Ti2TaNbRu8Al4 (I4/mmm)

This crystal was derived from TiTaRu4Al2 (P4/mmm; itself made from TaRu2Al by substitution) by replacing 50% of the Ta by Nb in an ordered pattern.

VASP relaxed the cell in PBE, with PBE PAW potentials (Al, Ti_sv, Nb_sv, Ru_pv, Ta_pv), a 450 eV cutoff, Gaussian smearing of 0.1 eV. A copy was also relaxed with the machine-learned potential PET-OMat-S.

Computing times, on virtual CPUs of a shared server
Method | k-points | One run
PBE (VASP) | 6×6×6 | 3.1 min on 8 CPUs
SCAN (VASP) | 6×6×6 | 5.4 min on 16 CPUs
PET-OMat-S | n/a | under 1 s on 1 CPU
One run is the wall time to compute the 16-atom cell from scratch, at fixed geometry with those k-points, plus any analysis of its bands, orbitals and charges, which differs between methods.

The density of states is a broadened average over interpolated bands, and can be 20% or more from the value at the Fermi level itself. The orbitals' densities at the program's own Fermi level add up to more than the PBE density of states. Two such values in three are over 10% too low, and some by half. The k-mesh alone can make changes of about 3% in the density of states, so its trend here is hardly resolved.

{"space_group": "I4/mmm (No. 139)", "abc_angstrom": [6.137, 6.137, 12.264], "angles": [90, 90, 90], "sites": [["Al", "4e", 0, 0, 0.2501], ["Al", "4c", 0, 0.5, 0], ["Ti", "4d", 0, 0.5, 0.25], ["Ru", "16m", 0.25, 0.25, 0.1261], ["Nb", "2a", 0, 0, 0], ["Ta", "2b", 0, 0, 0.5]]}

Formation energy (eV/atom): PBE gives −0.725, PET-OMat-S gives −0.721
Volume per atom (Å³): PBE gives 14.43, PET-OMat-S gives 14.47
Bulk modulus (GPa): PET-OMat-S gives 215
Density of states within 0.4 eV of E_F (states/eV per atom): PBE gives 0.46

It has no band gap in PBE, and the states at the Fermi level are mainly Ru d.

At 0 K, PET-OMat-S finds no imaginary vibration in a supercell of 64 atoms.